Crystal record: TiRuRhB (F-43m)

TiRuRhB was derived from TiRuRhAl (F-43m) by replacing Al by B.

Method
VASP relaxed the cell in r2SCAN, with PBE PAW potentials (B, Ti_sv, Ru_pv, Rh_pv), a 520 eV cutoff, Gaussian smearing of 0.1 eV. That geometry also served for RPA@r2SCAN (VASP). A copy was also relaxed with PBEsol (VASP) and the machine-learned potential PET-OMat-S.

Computing times, on virtual CPUs of a shared Intel Xeon server
Method | k-points | One run
r2SCAN (VASP) | 10×10×10 | not given
PBEsol (VASP) | 10×10×10 | not given
MS2 (GPAW) | 10×10×10 | 2.3 min on 2 CPUs
MS1 (VASP) | 10×10×10 | not given
HSE03 (VASP) | 6×6×6 | not given
HSE06 (VASP) | 8×8×8 | not given
RPA@r2SCAN (VASP) | n/a | not given
PET-OMat-S | n/a | under 1 s on 1 CPU
One run is the wall time to compute the 4-atom cell from scratch, at fixed geometry with those k-points, plus any analysis of its bands, orbitals and charges, which differs between methods. HSE06 (VASP) takes its exact exchange from every second k-point along each axis. The RPA's time for a cell covers about twenty starts of its program, on the primitive cell and several k-meshes, which count as one run.

The RPA's numerical error is about 5 meV per atom in a crystal with a clear gap and 15 in one without, or at times three times that, so it doesn't resolve smaller differences. The density of states is a broadened average over interpolated bands, and can be 20% or more from the value at the Fermi level itself.

Structure
data_TiRuRhB
_symmetry_space_group_name_H-M 'F-43m'
_symmetry_Int_Tables_number 216
_cell_length_a 5.788
_cell_length_b 5.788
_cell_length_c 5.788
_cell_angle_alpha 90
_cell_angle_beta 90
_cell_angle_gamma 90
loop_
_atom_site_label
_atom_site_fract_x
_atom_site_fract_y
_atom_site_fract_z
B1 0 0 0.5
Ti1 0 0 0
Ru1 0.25 0.25 0.25
Rh1 0.25 0.25 0.75

Stability
At 0 K, PBEsol finds no imaginary vibration at the zone centre.

Properties
Property | r2SCAN | PBEsol | RPA@r2SCAN | PET-OMat-S
Formation energy (eV/atom) | −0.410 | −0.375 | −0.346 | −0.332
Volume per atom (Å³) | 12.12 | 11.89 | n/a | 12.27
Bulk modulus (GPa) | 265 | 272 | n/a | 247
Density of states at E_F (states/eV per atom) | 0.11 | 0.12 | n/a | n/a
Shear modulus (GPa) | 98 | 94 | n/a | 74
Debye temperature from elasticity (K) | 479 | 469 | n/a | 421

It has no band gap in r2SCAN, and the states at the Fermi level are mainly Ru d and Rh d. The hybrid HSE06 in the program VASP disagrees on the formation energy, giving −0.594 eV/atom.